Crystal record: CsAu2Br3 (Cmcm)

This crystal was built from CsAu2I3 (Cmcm; itself made from CsCu2Cl3 by substitution) by replacing I by Br.

How was it computed?
PBE: plane-wave DFT (Quantum ESPRESSO), gave the structure
HSE06@PBE: hybrid DFT (GPAW), at the PBE geometry
PET-OMat-S: machine-learned potential, relaxed for itself

Computing times, on virtual CPUs of a shared server
Method | k-points | One run
PBE (Quantum ESPRESSO) | 3×3×5 | 2.5 min on 6 CPUs
HSE06@PBE (GPAW) | 2×2×3 | not given
PET-OMat-S | n/a | under 1 s on 1 CPU
One run is the wall time to compute the 12-atom cell from scratch, at fixed geometry with those k-points, plus any analysis of its bands, orbitals and charges, which differs between methods.

A machine-learned potential finds that this structure, once disturbed, distorts and gains at least 81 meV per atom. The formation energy's elemental references include the Br2 molecule.

Where are the atoms?
{"space_group": "Cmcm (No. 63)", "abc_angstrom": [10.935, 14.093, 5.654], "angles": [90, 90, 90], "sites": [["Br", "4c", 0, 0.1026, 0.25], ["Br", "8g", 0.2148, 0.3558, 0.25], ["Cs", "4c", 0, 0.7224, 0.25], ["Au", "8e", 0.2136, 0, 0]]}

Cs has 8 Br at 3.64 to 3.84 Å.

What is known of its stability?
At 0 K, PET-OMat-S finds it unstable, with imaginary vibration at the zone centre (down to 44i cm⁻¹).

What does the calculation predict?
Property | Method and value
Band gap (eV) | PBE gives 1.38, HSE06@PBE gives 2.31
Formation energy (eV/atom) | PBE gives −0.667, PET-OMat-S gives −0.716
Volume per atom (Å³) | PBE gives 36.30, PET-OMat-S gives 36.66

In PBE the gap is indirect; the valence edge is mainly Au d and Br p.